Relaxed structures from a DFT study of Sn on Ga's site in Ga2O3 (C2/m)

They can include metastable forms and reference structures, such as a clean host or a free molecule. Learned potentials proposed many of the starting structures, and made any amorphous part.

A periodic cell (Ga31O48Sn, charge +1), relaxed in r2SCAN:
80
Lattice="7.5168 1.5199 -5.6385 -6.1282 7.5993 -0.0024 4.7396 7.5993 5.6432" pbc="T T T"
O 3.423 6.082 -5.303
Ga 5.261 3.067 -4.603
Ga 5.306 6.094 -4.603
O 7.194 3.157 -4.273
O 1.072 7.501 -4.276
Ga 2.127 6.001 -3.969
Sn 2.118 9.13 -3.968
O 4.903 7.629 -3.451
O 5.021 1.527 -3.443
O 4.933 4.582 -3.438
O 2.586 3.049 -2.229
O 2.568 6.089 -2.194
O 8.71 7.607 -2.19
O 2.564 12.161 -2.197
O 2.613 9.124 -2.086
Ga 5.423 4.565 -1.666
Ga -0.679 6.073 -1.666
Ga 5.409 7.604 -1.671
Ga -0.691 9.122 -1.654
Ga 5.407 10.636 -1.672
O 0.308 4.549 -1.375
O 6.42 6.09 -1.387
O 0.318 7.602 -1.387
O 6.416 9.121 -1.394
O 0.312 10.646 -1.396
O 6.417 12.15 -1.392
Ga 2.225 1.536 -1.111
Ga 2.214 4.555 -1.05
Ga 8.328 6.089 -1.042
Ga 2.202 7.564 -0.965
Ga 8.325 9.121 -1.041
Ga 2.195 10.683 -0.971
O 4.093 4.554 -0.353
O -2.026 6.083 -0.369
O -2.032 9.122 -0.366
O 4.094 7.593 -0.341
O 10.233 9.121 -0.332
O 4.09 10.648 -0.341
O 4.086 13.68 -0.346
O 2.033 3.033 0.34
O -4.033 7.598 0.262
O 8.149 7.606 0.349
O 8.146 10.632 0.349
O 2.036 6.063 0.366
O 2.032 9.127 0.373
O 2.026 12.176 0.366
Ga -2.146 7.601 1.015
Ga -2.216 10.634 1.043
Ga 3.878 15.184 1.041
Ga 3.923 6.068 1.055
Ga 3.921 9.119 1.056
Ga 3.917 12.159 1.061
O -0.308 4.611 1.381
O 5.82 6.069 1.379
O -0.274 7.617 1.369
O 5.819 9.106 1.376
O -0.31 10.629 1.366
O 5.824 12.136 1.37
Ga 6.811 7.588 1.646
Ga 0.731 3.138 1.67
Ga 0.718 6.107 1.684
Ga 0.712 9.136 1.687
Ga 6.812 10.619 1.652
Ga 0.681 12.15 1.657
O 3.548 4.548 2.209
O 3.547 7.593 2.203
O -2.616 9.094 2.187
O 3.563 10.636 2.214
O 3.559 13.677 2.212
O 1.191 9.115 3.449
O 1.185 12.134 3.418
O 1.196 15.195 3.404
Ga 4.026 7.593 3.967
Ga 4.04 10.63 3.987
Ga -2.096 12.157 3.981
O 5.043 9.105 4.279
O -1.087 13.679 4.271
Ga 0.839 13.653 4.529
Ga 0.807 10.632 4.589
O 2.698 10.644 5.29

A periodic cell (Ga31O48Sn, charge -1), relaxed in r2SCAN:
80
Lattice="7.5168 1.5199 -5.6385 -6.1282 7.5993 -0.0024 4.7396 7.5993 5.6432" pbc="T T T"
O 3.415 6.1 -5.315
Ga 5.316 6.072 -4.623
Ga 5.148 3.065 -4.548
O 6.981 3.232 -4.405
O 1.097 7.625 -4.259
Ga 8.239 4.542 -3.977
Ga 2.123 6.116 -3.966
Sn 2.205 9.333 -3.933
O 4.945 7.61 -3.464
O 4.935 1.503 -3.436
O 4.814 4.617 -3.417
O 2.6 3.023 -2.242
O 2.564 6.069 -2.183
O 8.701 7.601 -2.22
O 2.584 12.162 -2.189
O 2.643 9.066 -1.949
Ga 5.43 4.562 -1.685
Ga -0.653 6.053 -1.69
Ga 5.396 7.586 -1.68
Ga -0.66 9.111 -1.684
Ga 5.41 10.626 -1.674
O 0.331 4.528 -1.383
O 6.43 6.08 -1.398
O 0.316 7.585 -1.376
O 6.405 9.102 -1.373
O 0.335 10.646 -1.447
O 6.415 12.15 -1.386
Ga 2.268 1.491 -1.135
Ga 2.235 4.525 -1.061
Ga 8.342 6.085 -1.061
Ga 8.322 9.102 -1.064
Ga 2.21 7.545 -0.951
Ga 2.228 10.65 -0.971
O 4.115 4.548 -0.357
O -1.964 6.034 -0.38
O -1.982 9.143 -0.384
O 10.189 9.099 -0.368
O 4.102 13.694 -0.359
O 4.128 7.547 -0.301
O 4.126 10.677 -0.313
O -3.941 7.547 0.128
O 2.059 3.046 0.319
O 8.159 7.59 0.318
O 8.112 10.626 0.348
O 2.044 6.066 0.368
O 2.045 12.16 0.357
O 2.045 9.132 0.462
Ga -2.148 7.582 0.974
Ga -2.202 10.637 1.023
Ga 3.934 15.201 1.024
Ga 3.939 6.078 1.056
Ga 3.904 9.119 1.105
Ga 3.947 12.162 1.059
O -0.294 10.641 1.35
O -0.292 4.553 1.387
O 5.837 6.073 1.357
O -0.276 7.592 1.369
O 5.807 9.12 1.386
O 5.848 12.196 1.386
Ga 6.823 7.601 1.605
Ga 0.697 12.158 1.636
Ga 0.699 6.062 1.657
Ga 0.683 9.123 1.7
Ga 6.785 10.649 1.656
O 3.569 4.552 2.199
O 3.558 7.583 2.23
O -2.51 9.097 2.172
O 3.588 10.652 2.238
O 3.577 13.677 2.193
O 1.252 15.187 3.33
O 1.166 12.154 3.396
O 1.154 9.121 3.461
Ga 4.032 7.589 4.002
Ga 4.041 10.619 4.025
Ga -2.085 12.16 3.971
O -1.075 13.676 4.236
O 5.065 9.098 4.251
Ga 0.865 13.672 4.519
Ga 0.798 10.665 4.574
O 2.639 10.701 5.237

A periodic cell (Ga31O48Sn, atomic moments summing to 0.8 μB), relaxed in r2SCAN:
80
Lattice="7.5168 1.5199 -5.6385 -6.1282 7.5993 -0.0024 4.7396 7.5993 5.6432" pbc="T T T"
O 3.428 6.082 -5.316
Ga 5.262 3.065 -4.607
Ga 5.313 6.09 -4.612
O 7.173 3.154 -4.284
O 1.051 7.5 -4.283
Ga 2.131 6.023 -3.975
Sn 2.143 9.127 -3.967
O 4.92 7.625 -3.461
O 4.993 1.527 -3.448
O 4.92 4.584 -3.442
O 2.596 3.05 -2.235
O 2.578 6.087 -2.195
O 8.714 7.608 -2.2
O 2.577 12.163 -2.202
O 2.642 9.123 -2.057
Ga 5.427 4.566 -1.675
Ga -0.67 6.074 -1.681
Ga 5.407 7.603 -1.678
Ga -0.682 9.124 -1.669
Ga 5.404 10.635 -1.677
O 0.317 4.549 -1.384
O 6.425 6.09 -1.393
O 0.325 7.603 -1.396
O 6.419 9.12 -1.402
O 0.321 10.649 -1.405
O 6.421 12.149 -1.399
Ga 2.241 1.532 -1.119
Ga 2.223 4.555 -1.055
Ga 8.335 6.087 -1.054
Ga 2.211 7.567 -0.97
Ga 8.328 9.121 -1.05
Ga 2.207 10.68 -0.977
O 4.104 4.558 -0.354
O -2.007 6.071 -0.377
O -2.012 9.131 -0.373
O 4.088 13.677 -0.355
O 4.108 7.588 -0.331
O 10.227 9.121 -0.343
O 4.105 10.653 -0.331
O -4.005 7.598 0.219
O 2.043 3.037 0.328
O 8.15 7.604 0.334
O 8.146 10.633 0.341
O 2.04 6.065 0.361
O 2.039 9.126 0.383
O 2.033 12.174 0.358
Ga -2.146 7.599 0.999
Ga -2.207 10.636 1.034
Ga 3.878 15.186 1.036
Ga 3.928 6.07 1.054
Ga 3.925 9.12 1.059
Ga 3.928 12.162 1.054
O -0.301 4.598 1.38
O 5.825 6.067 1.377
O -0.272 7.613 1.363
O 5.824 9.109 1.369
O -0.301 10.633 1.36
O 5.833 12.145 1.371
Ga 6.816 7.588 1.633
Ga 6.817 10.624 1.648
Ga 0.735 3.112 1.661
Ga 0.718 6.099 1.675
Ga 0.711 9.133 1.684
Ga 0.693 12.151 1.652
O 3.555 4.549 2.204
O 3.557 7.592 2.207
O -2.595 9.098 2.178
O 3.568 10.64 2.212
O 3.546 13.673 2.204
O 1.192 9.118 3.446
O 1.191 12.135 3.413
O 1.215 15.197 3.383
Ga 4.036 7.594 3.974
Ga 4.045 10.631 3.985
Ga -2.091 12.158 3.978
O 5.055 9.109 4.264
O -1.076 13.677 4.259
Ga 0.854 13.661 4.52
Ga 0.809 10.636 4.586
O 2.7 10.645 5.283

A periodic cell (Ga31O48Sn, charge +1), relaxed in r2SCAN:
80
Lattice="7.5168 1.5199 -5.6385 -6.1282 7.5993 -0.0024 4.7396 7.5993 5.6432" pbc="T T T"
O 3.431 6.092 -5.289
Ga 5.296 3.024 -4.602
Ga 5.317 6.011 -4.595
O 7.201 3.048 -4.27
O 1.069 7.583 -4.264
Ga 8.219 4.555 -3.978
Ga 2.088 6.075 -3.987
Ga 2.02 9.114 -3.968
O 4.934 1.507 -3.446
O 4.937 4.533 -3.43
O 4.957 7.527 -3.389
O 2.572 3.049 -2.213
O 2.559 6.085 -2.213
O 8.711 7.589 -2.185
O 2.575 9.113 -2.22
O 2.575 12.152 -2.211
Ga 5.433 4.541 -1.664
Ga -0.679 6.065 -1.696
Ga -0.688 9.117 -1.695
Ga 5.451 7.572 -1.601
Ga 5.447 10.661 -1.606
O 0.3 4.549 -1.374
O 6.438 6.053 -1.369
O 0.284 7.594 -1.356
O 6.428 9.118 -1.423
O 0.305 10.625 -1.382
O 6.431 12.182 -1.371
Ga 2.172 1.546 -1.082
Ga 2.212 4.568 -1.057
Ga 2.208 7.598 -1.054
Ga 2.214 10.636 -1.056
Ga 8.339 6.066 -1.036
Ga 8.336 9.117 -1.042
O 4.1 4.566 -0.357
O -2.032 6.052 -0.372
O -2.035 9.142 -0.373
O 4.095 7.602 -0.345
O 10.215 9.115 -0.346
O 4.096 10.636 -0.344
O 4.088 13.67 -0.347
O 2.049 6.074 0.338
O 2.049 9.122 0.335
O 8.152 10.639 0.346
O 2.033 12.148 0.346
O 2.042 3.03 0.35
O -4.147 7.598 0.351
O 8.154 7.598 0.351
Ga 3.931 6.097 1.044
Sn -2.192 7.597 1.043
Ga -2.201 10.704 1.037
Ga 3.912 12.152 1.048
Ga 3.908 15.187 1.034
Ga 3.929 9.124 1.05
O -0.292 4.564 1.378
O 5.833 6.09 1.385
O -0.201 7.599 1.399
O 5.837 9.119 1.369
O -0.296 10.637 1.374
O 5.822 12.159 1.377
Ga 0.772 6.043 1.681
Ga 6.841 7.604 1.675
Ga 0.768 9.159 1.674
Ga 6.826 10.645 1.661
Ga 0.702 12.166 1.652
O 3.547 4.586 2.204
O 3.544 7.608 2.201
O -2.563 9.189 2.245
O 3.547 10.636 2.207
O 3.537 13.673 2.199
O 1.191 9.123 3.447
O 1.179 12.151 3.426
O 1.173 15.201 3.454
Ga 4.016 7.602 3.973
Ga 4.027 10.639 3.976
Ga -2.109 12.166 3.976
O 5.02 9.118 4.262
O -1.111 13.683 4.264
Ga 0.817 10.639 4.594
Ga 0.784 13.653 4.558
O 2.7 10.633 5.291

A periodic cell (Ga31O48Sn, charge -1), relaxed in r2SCAN:
80
Lattice="7.5168 1.5199 -5.6385 -6.1282 7.5993 -0.0024 4.7396 7.5993 5.6432" pbc="T T T"
O 3.444 6.031 -5.314
Ga 5.377 3.016 -4.615
Ga 5.435 5.971 -4.61
O 7.292 3.056 -4.274
O 1.1 7.568 -4.298
Ga 2.122 6.063 -4.011
Ga 2.056 9.098 -3.98
O 4.994 1.509 -3.463
O 5.009 4.488 -3.441
O 4.918 7.3 -3.354
O 2.586 3.04 -2.294
O 2.546 6.092 -2.236
O 8.703 7.592 -2.166
O 2.565 9.104 -2.214
O 2.295 12.19 -2.081
Ga 5.304 10.647 -1.849
Ga 5.521 4.566 -1.684
Ga -0.714 6.084 -1.665
Ga -0.731 9.125 -1.677
Ga 5.447 7.608 -1.625
O 6.402 12.118 -1.452
O 0.297 4.574 -1.432
O 0.281 7.61 -1.419
O 6.418 9.16 -1.38
O 0.281 10.601 -1.31
O 6.409 6.11 -1.242
Ga 2.204 1.544 -1.093
Ga 2.221 4.568 -1.125
Ga 2.186 7.596 -1.05
Ga 8.337 9.135 -1.06
Ga 8.308 6.103 -0.976
Ga 2.193 10.629 -1.015
O 4.139 4.595 -0.399
O 4.09 7.637 -0.353
O 10.246 9.109 -0.365
O -2.062 9.186 -0.371
O 4.092 10.644 -0.379
O 4.095 13.66 -0.369
O -2.016 6.039 -0.316
O 2.012 3.11 0.175
O 2.089 6.073 0.288
O -4.158 7.561 0.31
O 2.053 9.145 0.34
O 8.197 10.633 0.325
O 8.182 7.614 0.372
O 2.032 12.149 0.429
Ga 3.959 6.141 0.993
Ga 3.943 9.142 1.025
Ga -2.239 10.759 0.974
Ga 3.931 12.155 1.035
Ga 3.941 15.183 1.032
O -0.06 7.521 1.295
Sn -2.204 7.639 1.308
O 5.845 12.157 1.326
O -0.166 4.47 1.39
O 5.845 6.085 1.424
O 5.851 9.094 1.363
O -0.342 10.607 1.426
Ga 6.833 10.63 1.59
Ga 0.959 2.953 1.734
Ga 0.841 5.979 1.673
Ga 6.862 7.591 1.686
Ga 0.747 9.112 1.662
Ga 0.68 12.137 1.692
O 3.535 4.695 2.163
O 3.556 7.63 2.187
O 3.601 10.637 2.196
O 3.57 13.68 2.196
O -3.216 9.753 2.292
O 1.214 9.13 3.431
O 1.196 12.142 3.448
O 1.228 15.184 3.45
Ga -2.103 12.134 3.929
Ga 4.05 7.573 3.951
Ga 4.073 10.633 3.97
O 5.05 9.096 4.22
O -1.088 13.648 4.242
Ga 0.796 10.624 4.591
Ga 0.822 13.651 4.613
O 2.74 10.611 5.275

A periodic cell (Ga63O96Sn, charge +1), relaxed in r2SCAN:
160
Lattice="0 -12.1589 0 10.8679 0 5.6456 -2.7772 -6.0795 11.2817" pbc="T T T"
O -0.311 -10.624 1.37
O -0.293 -7.597 1.373
O -0.294 -4.559 1.373
O -0.312 -1.533 1.369
Ga 0.627 -12.158 1.681
Ga 0.7 -9.114 1.663
Ga 0.703 -6.077 1.663
Ga 0.699 -3.042 1.663
O 3.567 -10.575 2.248
O 3.559 -7.585 2.214
O 3.559 -4.574 2.214
O 3.566 -1.585 2.247
O 1.196 -12.16 3.425
O 1.187 -9.125 3.433
O 1.184 -6.08 3.435
O 1.186 -3.035 3.433
Ga 4.05 -10.622 4.04
Ga 4.041 -7.593 3.988
Ga 4.041 -4.57 3.987
Ga 4.05 -1.541 4.04
O 5.037 -12.161 4.223
O 5.045 -9.108 4.275
O 5.044 -6.081 4.271
O 5.044 -3.054 4.274
Ga 0.816 -13.679 4.594
Ga 6.947 -12.161 4.61
Ga 0.816 -10.641 4.593
Ga 6.95 -9.11 4.61
Ga 0.821 -7.601 4.59
Ga 6.954 -6.081 4.599
Ga 0.821 -4.559 4.59
Ga 6.95 -3.053 4.61
O 2.699 -13.676 5.302
O 8.826 -12.16 5.3
O 2.699 -10.641 5.303
O 8.827 -9.116 5.299
O 2.706 -7.601 5.289
O 8.835 -6.081 5.294
O 2.706 -4.557 5.289
O 8.827 -3.045 5.298
O 0.645 -12.159 5.991
O 6.762 -10.642 5.997
O 0.649 -9.122 5.989
O 6.776 -7.597 5.998
O 0.651 -6.079 5.992
O 6.776 -4.564 5.999
O 0.649 -3.037 5.989
O 6.762 -1.52 5.998
Ga 2.522 -12.159 6.703
Ga 8.647 -10.635 6.696
Ga 2.528 -9.118 6.691
Ga 8.663 -7.598 6.696
Ga 2.535 -6.079 6.676
Ga 8.663 -4.564 6.696
Ga 2.528 -3.039 6.69
Ga 8.645 -1.526 6.696
O -1.688 -13.676 7.014
O 4.437 -12.156 7.004
O -1.688 -10.637 7.014
O 4.437 -9.116 7.022
O -1.677 -7.595 7.027
O 4.437 -6.077 7.027
O -1.677 -4.56 7.027
O 4.437 -3.038 7.022
Ga -0.688 -15.191 7.292
Ga 5.434 -13.675 7.313
Ga -0.692 -12.156 7.299
Ga 5.434 -10.636 7.313
Ga -0.687 -9.121 7.292
Ga 5.441 -7.596 7.303
Ga -0.674 -6.077 7.303
Ga 5.441 -4.557 7.303
O 2.162 -7.595 7.842
O 2.162 -4.563 7.841
O 2.167 -13.681 7.854
O 8.303 -12.16 7.852
O 2.167 -10.636 7.854
O 8.293 -9.117 7.853
O 8.304 -6.081 7.853
O 8.293 -3.045 7.853
O -0.21 -15.191 9.07
O 5.919 -13.677 9.081
O -0.21 -12.159 9.073
O 5.918 -10.643 9.081
O -0.21 -9.127 9.069
O 5.907 -7.599 9.08
O -0.222 -6.079 9.094
O 5.908 -4.561 9.08
Ga 2.656 -13.68 9.621
Ga 8.771 -12.164 9.628
Ga 2.656 -10.645 9.621
Ga 8.784 -9.126 9.621
Ga 2.679 -7.609 9.59
Ga 8.789 -6.085 9.623
Ga 2.68 -4.553 9.589
Ga 8.784 -3.043 9.621
O 3.653 -15.196 9.916
O 9.78 -13.679 9.903
O 3.65 -12.161 9.91
O 9.781 -10.648 9.903
O 3.651 -9.125 9.916
O 9.783 -7.607 9.911
O 3.638 -6.08 9.94
O 9.782 -4.561 9.911
Ga -0.612 -16.691 10.199
Ga 5.569 -15.195 10.236
Ga -0.578 -13.672 10.229
Ga 5.56 -12.16 10.242
Ga -0.577 -10.646 10.228
Ga 5.568 -9.125 10.236
Ga -0.614 -7.626 10.199
Ga 5.568 -6.08 10.236
O 1.322 -16.697 10.907
O 7.452 -15.199 10.932
O 1.316 -13.676 10.929
O 7.441 -12.161 10.936
O 1.316 -10.643 10.929
O 7.452 -9.122 10.932
O 1.32 -7.62 10.908
O 7.453 -6.081 10.931
O -0.732 -15.211 11.635
O 5.386 -13.681 11.638
O -0.74 -12.159 11.631
O 5.386 -10.638 11.637
O -0.734 -9.107 11.635
O 5.402 -7.604 11.631
O -0.794 -6.08 11.641
O 5.402 -4.557 11.631
Ga 1.153 -15.136 12.326
Ga 7.272 -13.678 12.333
Ga 1.144 -12.159 12.328
Ga 7.272 -10.641 12.333
Ga 1.15 -9.182 12.325
Ga 7.29 -7.601 12.326
Sn 1.161 -6.079 12.324
Ga 7.29 -4.561 12.326
O 3.059 -15.204 12.665
O 3.051 -12.158 12.658
O 3.057 -9.114 12.664
O 3.145 -6.08 12.691
Ga 4.058 -13.671 12.948
Ga 4.057 -10.644 12.947
Ga 4.12 -16.682 12.967
Ga 4.12 -7.636 12.968
O 6.904 -15.203 13.485
O 6.911 -12.16 13.493
O 6.904 -9.117 13.485
O 6.903 -6.081 13.481
O 4.542 -16.715 14.741
O 4.533 -13.68 14.72
O 4.532 -10.64 14.719
O 4.542 -7.606 14.741
Ga 7.368 -15.196 15.26
Ga 7.388 -12.163 15.266
Ga 7.368 -9.13 15.26
Ga 7.362 -6.083 15.256
O 8.364 -16.721 15.547
O 8.385 -10.638 15.55
O 8.364 -7.604 15.547
O 8.385 -13.686 15.55

A periodic cell (Ga31O48Sn, charge +1), relaxed in HSE06:
80
Lattice="7.5168 1.5199 -5.6385 -6.1282 7.5993 -0.0024 4.7396 7.5993 5.6432" pbc="T T T"
O 3.434 6.091 -5.281
Ga 5.3 3.024 -4.605
Ga 5.323 6.016 -4.595
O 7.208 3.045 -4.271
O 1.076 7.584 -4.265
Ga 8.217 4.55 -3.979
Ga 2.086 6.075 -3.986
Ga 2.022 9.114 -3.968
O 4.958 1.506 -3.447
O 4.956 4.535 -3.434
O 4.973 7.541 -3.402
O 2.553 3.046 -2.207
O 2.541 6.085 -2.209
O 8.691 7.588 -2.187
O 2.553 9.112 -2.216
O 2.556 12.149 -2.21
Ga 5.436 4.547 -1.666
Ga -0.673 6.068 -1.697
Ga -0.681 9.119 -1.695
Ga 5.448 7.579 -1.611
Ga 5.446 10.656 -1.613
O 0.291 4.551 -1.374
O 6.427 6.061 -1.368
O 0.279 7.596 -1.357
O 6.422 9.118 -1.416
O 0.296 10.63 -1.381
O 6.423 12.177 -1.37
Ga 2.162 1.546 -1.076
Ga 2.204 4.568 -1.055
Ga 2.208 10.636 -1.052
Ga 8.333 6.064 -1.04
Ga 2.204 7.599 -1.049
Ga 8.332 9.115 -1.044
O 4.099 4.561 -0.361
O -2.031 6.066 -0.38
O 4.095 7.6 -0.352
O -2.033 9.13 -0.377
O 10.215 9.116 -0.355
O 4.095 10.636 -0.351
O 4.086 13.669 -0.359
O 2.05 9.122 0.346
O 2.045 3.029 0.358
O 2.051 6.072 0.35
O -4.13 7.597 0.367
O 8.153 7.598 0.358
O 8.154 10.638 0.354
O 2.036 12.15 0.354
Ga 3.937 6.1 1.046
Sn -2.184 7.594 1.043
Ga -2.197 10.703 1.041
Ga 3.921 12.155 1.047
Ga 3.912 15.185 1.03
Ga 3.934 9.123 1.051
O -0.283 4.559 1.375
O 5.841 6.086 1.385
O -0.212 7.598 1.395
O 5.844 9.119 1.371
O -0.288 10.635 1.372
O 5.833 12.158 1.377
Ga 0.759 6.045 1.678
Ga 6.835 7.603 1.675
Ga 0.759 9.151 1.674
Ga 6.825 10.643 1.662
Ga 0.7 12.163 1.652
O 3.568 4.585 2.203
O 3.561 7.608 2.202
O -2.544 9.173 2.233
O 3.565 10.638 2.203
O 3.557 13.674 2.198
O 1.173 9.124 3.448
O 1.162 12.154 3.429
O 1.153 15.202 3.457
Ga 4.023 7.602 3.973
Ga 4.029 10.641 3.973
Ga -2.103 12.164 3.976
O 5.013 9.121 4.262
O -1.116 13.683 4.265
Ga 0.81 10.639 4.595
Ga 0.775 13.654 4.561
O 2.699 10.641 5.284

A periodic cell (Ga31O48Sn, net moment 1 μB), relaxed in HSE06:
80
Lattice="7.5168 1.5199 -5.6385 -6.1282 7.5993 -0.0024 4.7396 7.5993 5.6432" pbc="T T T"
O 3.428 6.088 -5.286
Ga 5.298 3.023 -4.604
Ga 5.32 6.014 -4.598
O 7.205 3.045 -4.269
O 1.072 7.582 -4.262
Ga 8.218 4.55 -3.978
Ga 2.088 6.074 -3.986
Ga 2.023 9.112 -3.969
O 4.954 1.506 -3.448
O 4.952 4.532 -3.434
O 4.964 7.525 -3.392
O 2.553 3.048 -2.211
O 2.542 6.084 -2.21
O 8.696 7.586 -2.185
O 2.557 9.113 -2.216
O 2.559 12.15 -2.209
Ga 5.434 4.545 -1.667
Ga -0.68 6.069 -1.692
Ga -0.688 9.12 -1.692
Ga 5.447 7.574 -1.605
Ga 5.446 10.66 -1.607
O 0.295 4.552 -1.377
O 6.433 6.057 -1.366
O 0.281 7.597 -1.359
O 6.424 9.117 -1.421
O 0.301 10.63 -1.384
O 6.429 12.179 -1.368
Ga 2.17 1.545 -1.076
Ga 2.208 4.567 -1.056
Ga 2.212 10.636 -1.053
Ga 8.337 6.063 -1.04
Ga 2.205 7.598 -1.049
Ga 8.334 9.115 -1.046
O 4.101 4.568 -0.36
O -2.033 6.051 -0.376
O -2.035 9.145 -0.376
O 10.216 9.114 -0.353
O 4.089 13.669 -0.354
O 4.096 7.602 -0.345
O 4.097 10.638 -0.345
O 2.05 6.072 0.345
O 2.05 9.124 0.341
O 2.039 3.033 0.354
O -4.149 7.598 0.352
O 8.154 7.598 0.354
O 8.152 10.636 0.35
O 2.036 12.151 0.352
Ga 3.934 6.099 1.045
Sn -2.194 7.597 1.043
Ga -2.199 10.703 1.036
Ga 3.918 12.155 1.049
Ga 3.91 15.185 1.032
Ga 3.931 9.123 1.051
O -0.286 4.559 1.379
O 5.839 6.089 1.386
O -0.201 7.597 1.4
O 5.842 9.119 1.369
O -0.29 10.637 1.375
O 5.829 12.157 1.378
Ga 0.766 6.042 1.679
Ga 6.839 7.604 1.673
Ga 0.764 9.155 1.673
Ga 6.827 10.643 1.661
Ga 0.701 12.165 1.651
O 3.566 4.587 2.204
O 3.56 7.608 2.202
O -2.553 9.19 2.244
O 3.563 10.637 2.205
O 3.556 13.673 2.198
O 1.176 9.124 3.448
O 1.163 12.153 3.426
O 1.156 15.202 3.452
Ga 4.022 7.602 3.973
Ga 4.028 10.642 3.975
Ga -2.104 12.164 3.976
O 5.016 9.121 4.257
O -1.114 13.683 4.262
Ga 0.816 10.641 4.594
Ga 0.783 13.655 4.56
O 2.7 10.633 5.286

A periodic cell (Ga31O48Sn, charge -1), relaxed in HSE06:
80
Lattice="7.5168 1.5199 -5.6385 -6.1282 7.5993 -0.0024 4.7396 7.5993 5.6432" pbc="T T T"
O 3.433 6.023 -5.307
Ga 5.386 3.007 -4.62
Ga 5.444 5.955 -4.603
O 7.306 3.053 -4.267
O 1.098 7.566 -4.287
Ga 2.11 6.06 -4.013
Ga 2.061 9.091 -3.988
Ga 8.468 4.471 -3.896
O 5.018 1.506 -3.466
O 5.03 4.468 -3.444
O 4.931 7.263 -3.353
O 2.544 3.049 -2.29
O 2.517 6.081 -2.235
O 8.685 7.593 -2.157
O 2.546 9.099 -2.214
O 2.326 12.185 -2.076
Ga 5.301 10.683 -1.806
Ga 5.504 4.559 -1.682
Ga -0.709 6.084 -1.665
Ga -0.714 9.129 -1.682
Ga 5.444 7.595 -1.635
O 0.287 4.575 -1.412
O 0.273 7.608 -1.395
O 6.386 9.172 -1.445
O 6.396 12.139 -1.429
O 6.41 6.097 -1.262
O 0.288 10.61 -1.326
Ga 2.214 1.542 -1.1
Ga 2.211 4.562 -1.108
Ga 2.184 7.589 -1.058
Ga 8.321 9.144 -1.068
Ga 8.304 6.099 -0.978
Ga 2.189 10.627 -1.01
O 4.135 4.583 -0.405
O 4.094 7.63 -0.362
O 10.246 9.12 -0.373
O -2.067 9.211 -0.425
O 4.083 10.644 -0.366
O 4.087 13.665 -0.369
O -2.02 6.024 -0.333
O 2.022 3.098 0.204
O 2.099 6.072 0.294
O -4.185 7.545 0.288
O 2.062 9.148 0.344
O 8.185 10.629 0.328
O 8.177 7.622 0.372
O 2.032 12.152 0.442
Ga 3.965 6.144 0.994
Ga 3.949 9.144 1.025
Ga -2.229 10.746 0.98
Ga 3.921 12.158 1.048
Ga 3.942 15.183 1.029
O -0.023 7.521 1.32
Sn -2.193 7.596 1.271
O 5.86 9.101 1.333
O 5.837 12.157 1.328
O -0.149 4.47 1.396
O 5.855 6.089 1.398
O -0.326 10.602 1.411
Ga 6.825 10.638 1.593
Ga 0.85 5.98 1.675
Ga 6.852 7.596 1.678
Ga 0.758 9.115 1.665
Ga 0.667 12.14 1.687
O 3.572 4.704 2.158
O 3.589 7.637 2.187
O 3.615 10.637 2.205
O 3.585 13.684 2.2
O -3.142 9.776 2.34
O 1.192 9.142 3.44
O 1.159 12.149 3.447
O 1.193 15.184 3.437
Ga -2.114 12.142 3.928
Ga 4.06 7.584 3.956
Ga 4.076 10.635 3.976
O 5.049 9.106 4.225
O -1.107 13.65 4.242
Ga 0.786 10.635 4.6
Ga 0.805 13.656 4.615
O 2.741 10.615 5.277

A periodic cell (Ga31O48Sn, charge +1), relaxed in DD-RSH-CAM:
80
Lattice="7.5168 1.5199 -5.6385 -6.1282 7.5993 -0.0024 4.7396 7.5993 5.6432" pbc="T T T"
O 3.439 6.092 -5.272
Ga 5.308 3.023 -4.609
Ga 5.328 6.011 -4.602
O 7.216 3.043 -4.281
O 1.085 7.584 -4.277
Ga 8.211 4.55 -3.98
Ga 2.081 6.075 -3.986
Ga 2.018 9.113 -3.966
O 5.002 1.507 -3.45
O 4.998 4.535 -3.436
O 5.016 7.543 -3.409
O 2.511 3.047 -2.205
O 2.502 6.084 -2.203
O 8.649 7.589 -2.185
O 2.51 9.113 -2.207
O 2.515 12.149 -2.206
Ga 5.44 4.547 -1.662
Ga -0.667 6.07 -1.695
Ga -0.673 9.119 -1.692
Ga 5.452 7.58 -1.611
Ga 5.45 10.655 -1.612
O 0.285 4.553 -1.365
O 6.419 6.061 -1.358
O 6.414 9.118 -1.398
O 0.289 10.63 -1.369
O 6.416 12.175 -1.359
O 0.275 7.596 -1.346
Ga 2.156 1.549 -1.073
Ga 2.197 4.568 -1.048
Ga 8.326 6.064 -1.034
Ga 2.199 7.599 -1.041
Ga 8.325 9.114 -1.036
Ga 2.201 10.637 -1.043
O 4.091 4.558 -0.371
O -2.036 6.07 -0.391
O 4.089 7.597 -0.361
O -2.038 9.127 -0.39
O 10.208 9.117 -0.368
O 4.088 10.637 -0.362
O 4.078 13.672 -0.369
O 2.051 3.028 0.369
O 2.057 6.072 0.363
O -4.131 7.597 0.377
O 8.164 7.598 0.37
O 2.057 9.121 0.36
O 8.165 10.639 0.366
O 2.043 12.152 0.365
Ga 3.943 6.098 1.043
Sn -2.182 7.598 1.02
Ga 3.941 9.124 1.046
Ga -2.191 10.705 1.034
Ga 3.929 12.155 1.04
Ga 3.92 15.186 1.026
O -0.279 4.557 1.364
O 5.847 6.086 1.374
O -0.207 7.597 1.388
O 5.85 9.119 1.362
O -0.282 10.636 1.363
O 5.841 12.159 1.366
Ga 0.695 12.163 1.649
Ga 0.751 6.042 1.676
Ga 6.829 7.603 1.67
Ga 0.75 9.152 1.672
Ga 6.82 10.643 1.658
O 3.611 4.583 2.203
O 3.605 7.608 2.198
O -2.502 9.172 2.228
O 3.607 10.639 2.199
O 3.602 13.673 2.193
O 1.12 12.154 3.433
O 1.132 9.122 3.45
O 1.107 15.202 3.458
Ga 4.029 7.603 3.975
Ga 4.035 10.643 3.974
Ga -2.096 12.164 3.981
O 5.006 9.122 4.273
O -1.122 13.683 4.274
Ga 0.804 10.638 4.6
Ga 0.769 13.653 4.564
O 2.693 10.642 5.273
